GaAl6Sb7 (R3m)

This crystal was modelled from GaAl6As7 (R3m; itself made from AlAs by substitution) by replacing As by Sb.

PBE: plane-wave DFT (VASP), gave the structure
MACE-MPA-0+D3(BJ): machine-learned potential, relaxed for itself
r2SCAN: meta-GGA DFT (VASP), at the PBE geometry

Computing times, on virtual CPUs of a shared server
Method | k-points | One run
PBE (VASP) | 7×7×7 | 5.2 min on 2 CPUs
r2SCAN (VASP) | 7×7×7 | 27 min on 6 CPUs
MACE-MPA-0+D3(BJ) | n/a | 1 s on 1 CPU
One run is the wall time to compute the 14-atom cell from scratch, at fixed geometry with those k-points, plus any analysis of its bands, orbitals and charges, which differs between methods.

data_GaAl6Sb7
_symmetry_space_group_name_H-M 'R3m'
_symmetry_Int_Tables_number 160
_cell_length_a 4.406
_cell_length_b 4.406
_cell_length_c 75.495
_cell_angle_alpha 90
_cell_angle_beta 90
_cell_angle_gamma 120
loop_
_atom_site_label
_atom_site_fract_x
_atom_site_fract_y
_atom_site_fract_z
Al1 0 0 0
Al2 0 0 0.7143
Al3 0 0 0.4286
Al4 0 0 0.143
Al5 0 0 0.5714
Al6 0 0 0.2857
Ga1 0 0 0.8571
Sb1 0 0 0.6786
Sb2 0 0 0.3929
Sb3 0 0 0.1072
Sb4 0 0 0.8215
Sb5 0 0 0.5356
Sb6 0 0 0.2499
Sb7 0 0 0.9642

At 0 K, MACE-MPA-0+D3(BJ) finds no imaginary vibration in a supercell of 56 atoms.

Band gap (eV): PBE gives 0.60, r2SCAN gives 0.93
Formation energy (eV/atom): PBE gives −0.165, MACE-MPA-0+D3(BJ) gives −0.090
Volume per atom (Å³): PBE gives 30.22, MACE-MPA-0+D3(BJ) gives 28.90
Bulk modulus (GPa): MACE-MPA-0+D3(BJ) gives 61
Harmonic-mean electron mass (m_e): PBE gives 0.066, r2SCAN gives 0.094
Harmonic-mean hole mass (m_e): PBE gives 0.13, r2SCAN gives 0.17

In PBE the gap is direct; the valence edge is mainly Sb p; the conduction edge is mainly Ga s and Sb s.